Relaxed structures: MgCu2GeTe4

In MgCu2GeTe4, one Cu atom in 8 was replaced by Pd or Cd. All runs used one cell of 32 atoms, in which the atoms and the lattice relaxed.

MgCu2GeTe4 (I-42m), relaxed in vdW-DF2 (VASP):
{"group": "I-42m", "cell": {"a": 6.399, "c": 12.525}, "sites": [["Cu", "4d", 0, 0.5, 0.25], ["Ge", "2b", 0, 0, 0.5], ["Mg", "2a", 0, 0, 0], ["Te", "8i", 0.2436, 0.2436, 0.3652]]}

MgCu2GeTe4 (I-42m), relaxed in r2SCAN+D3(BJ)-ATM (our DFT code):
{"group": "I-42m", "cell": {"a": 6.142, "c": 11.89}, "sites": [["Cu", "4d", 0, 0.5, 0.25], ["Ge", "2b", 0, 0, 0.5], ["Mg", "2a", 0, 0, 0], ["Te", "8i", 0.238, 0.238, 0.3639]]}

Pd substituting for Cu in MgCu2GeTe4 (I-42m), 1 in 8, relaxed in r2SCAN (our DFT code):
{"group": "I-4", "cell": {"a": 8.705, "c": 24.145}, "sites": [["Cu", "2a", 0, 0, 0], ["Cu", "2b", 0, 0, 0.5], ["Cu", "2c", 0, 0.5, 0.25], ["Cu", "4e", 0, 0, 0.25], ["Cu", "4f", 0, 0.5, 0.502], ["Ge", "8g", 0.2457, 0.7509, 0.3758], ["Mg", "8g", 0.2471, 0.7503, 0.1247], ["Pd", "2d", 0, 0.5, 0.75], ["Te", "8g", 0.0093, 0.7478, 0.4444], ["Te", "8g", 0.0104, 0.2457, 0.6915], ["Te", "8g", 0.0135, 0.7511, 0.9423], ["Te", "8g", 0.0139, 0.2505, 0.193]]}

Pd substituting for Cu in MgCu2GeTe4 (I-42m), 1 in 8, relaxed in PBEsol (our DFT code):
{"group": "I-4", "cell": {"a": 8.655, "c": 23.913}, "sites": [["Cu", "2a", 0, 0, 0], ["Cu", "2b", 0, 0, 0.5], ["Cu", "2c", 0, 0.5, 0.25], ["Cu", "4e", 0, 0, 0.2497], ["Cu", "4f", 0, 0.5, 0.5022], ["Ge", "8g", 0.2456, 0.7515, 0.3758], ["Mg", "8g", 0.2464, 0.7502, 0.1247], ["Pd", "2d", 0, 0.5, 0.75], ["Te", "8g", 0.0089, 0.7478, 0.4454], ["Te", "8g", 0.0094, 0.2456, 0.6925], ["Te", "8g", 0.0131, 0.7512, 0.9432], ["Te", "8g", 0.0143, 0.2505, 0.194]]}

Pd substituting for Cu in MgCu2GeTe4 (I-42m), 1 in 8, relaxed in vdW-DF2 (VASP):
{"group": "I-4", "cell": {"a": 9.019, "c": 25.356}, "sites": [["Cu", "2a", 0, 0, 0], ["Cu", "2b", 0, 0, 0.5], ["Cu", "2c", 0, 0.5, 0.25], ["Cu", "4e", 0, 0, 0.2497], ["Cu", "4f", 0, 0.5, 0.5018], ["Ge", "8g", 0.2463, 0.7506, 0.376], ["Mg", "8g", 0.2455, 0.75, 0.1244], ["Pd", "2d", 0, 0.5, 0.75], ["Te", "8g", 0.0035, 0.7481, 0.4437], ["Te", "8g", 0.0035, 0.2462, 0.6911], ["Te", "8g", 0.0071, 0.751, 0.9418], ["Te", "8g", 0.0083, 0.2507, 0.1923]]}

Pd substituting for Cu in MgCu2GeTe4 (I-42m), 1 in 8, relaxed in r2SCAN+D3(BJ)-ATM (our DFT code):
{"group": "I-4", "cell": {"a": 8.665, "c": 24.023}, "sites": [["Cu", "2a", 0, 0, 0], ["Cu", "2b", 0, 0, 0.5], ["Cu", "2c", 0, 0.5, 0.25], ["Cu", "4e", 0, 0, 0.2498], ["Cu", "4f", 0, 0.5, 0.5021], ["Ge", "8g", 0.2455, 0.7509, 0.3758], ["Mg", "8g", 0.247, 0.7503, 0.1247], ["Pd", "2d", 0, 0.5, 0.75], ["Te", "8g", 0.009, 0.7477, 0.4444], ["Te", "8g", 0.01, 0.2453, 0.6914], ["Te", "8g", 0.0134, 0.7512, 0.9423], ["Te", "8g", 0.0137, 0.2505, 0.193]]}

Cd substituting for Cu in MgCu2GeTe4 (I-42m), 1 in 8, relaxed in r2SCAN (our DFT code):
{"group": "I-4", "cell": {"a": 8.794, "c": 24.23}, "sites": [["Cd", "2d", 0, 0.5, 0.75], ["Cu", "2a", 0, 0, 0], ["Cu", "2b", 0, 0, 0.5], ["Cu", "2c", 0, 0.5, 0.25], ["Cu", "4e", 0, 0, 0.2468], ["Cu", "4f", 0, 0.5, 0.5013], ["Ge", "8g", 0.2442, 0.2509, 0.1235], ["Mg", "8g", 0.2425, 0.748, 0.1212], ["Te", "8g", 0.0058, 0.2317, 0.687], ["Te", "8g", 0.0074, 0.2516, 0.1929], ["Te", "8g", 0.0115, 0.7507, 0.9437], ["Te", "8g", 0.013, 0.7484, 0.4451]]}

Cd substituting for Cu in MgCu2GeTe4 (I-42m), 1 in 8, relaxed in PBEsol (our DFT code):
{"group": "I-4", "cell": {"a": 8.745, "c": 23.954}, "sites": [["Cd", "2d", 0, 0.5, 0.75], ["Cu", "2a", 0, 0, 0], ["Cu", "2b", 0, 0, 0.5], ["Cu", "2c", 0, 0.5, 0.25], ["Cu", "4e", 0, 0, 0.2468], ["Cu", "4f", 0, 0.5, 0.5012], ["Ge", "8g", 0.2443, 0.2508, 0.1237], ["Mg", "8g", 0.2416, 0.7482, 0.1209], ["Te", "8g", 0.005, 0.2311, 0.6876], ["Te", "8g", 0.0074, 0.2517, 0.194], ["Te", "8g", 0.0117, 0.7506, 0.9448], ["Te", "8g", 0.0131, 0.7486, 0.4461]]}

Cd substituting for Cu in MgCu2GeTe4 (I-42m), 1 in 8, relaxed in vdW-DF2 (VASP):
{"group": "I-4", "cell": {"a": 9.116, "c": 25.318}, "sites": [["Cd", "2d", 0, 0.5, 0.75], ["Cu", "2a", 0, 0, 0], ["Cu", "2b", 0, 0, 0.5], ["Cu", "2c", 0, 0.5, 0.25], ["Cu", "4e", 0, 0, 0.2454], ["Cu", "4f", 0, 0.5, 0.5011], ["Ge", "8g", 0.2445, 0.2503, 0.1233], ["Mg", "8g", 0.2444, 0.7479, 0.1218], ["Te", "8g", 0.0022, 0.2319, 0.687], ["Te", "8g", 0.0024, 0.2521, 0.192], ["Te", "8g", 0.0052, 0.7505, 0.9431], ["Te", "8g", 0.0076, 0.7486, 0.4443]]}

Cd substituting for Cu in MgCu2GeTe4 (I-42m), 1 in 8, relaxed in r2SCAN+D3(BJ)-ATM (our DFT code):
{"group": "I-4", "cell": {"a": 8.753, "c": 24.095}, "sites": [["Cd", "2d", 0, 0.5, 0.75], ["Cu", "2a", 0, 0, 0], ["Cu", "2b", 0, 0, 0.5], ["Cu", "2c", 0, 0.5, 0.25], ["Cu", "4e", 0, 0, 0.2468], ["Cu", "4f", 0, 0.5, 0.5014], ["Ge", "8g", 0.2441, 0.2509, 0.1235], ["Mg", "8g", 0.2423, 0.748, 0.1212], ["Te", "8g", 0.0056, 0.2317, 0.687], ["Te", "8g", 0.0073, 0.2517, 0.193], ["Te", "8g", 0.0112, 0.7508, 0.9437], ["Te", "8g", 0.0127, 0.7483, 0.4452]]}

Cd substituting for Cu in MgCu2GeTe4 (I-42m), 1 in 8, relaxed in HSE06 (our DFT code):
{"group": "I-4", "cell": {"a": 8.816, "c": 24.267}, "sites": [["Cd", "2d", 0, 0.5, 0.75], ["Cu", "2a", 0, 0, 0], ["Cu", "2b", 0, 0, 0.5], ["Cu", "2c", 0, 0.5, 0.25], ["Cu", "4e", 0, 0, 0.2463], ["Cu", "4f", 0, 0.5, 0.5012], ["Ge", "8g", 0.2447, 0.2509, 0.1232], ["Mg", "8g", 0.2425, 0.7483, 0.1218], ["Te", "8g", 0.0084, 0.2331, 0.6866], ["Te", "8g", 0.0106, 0.2519, 0.1918], ["Te", "8g", 0.0121, 0.7507, 0.9426], ["Te", "8g", 0.0133, 0.7485, 0.4439]]}
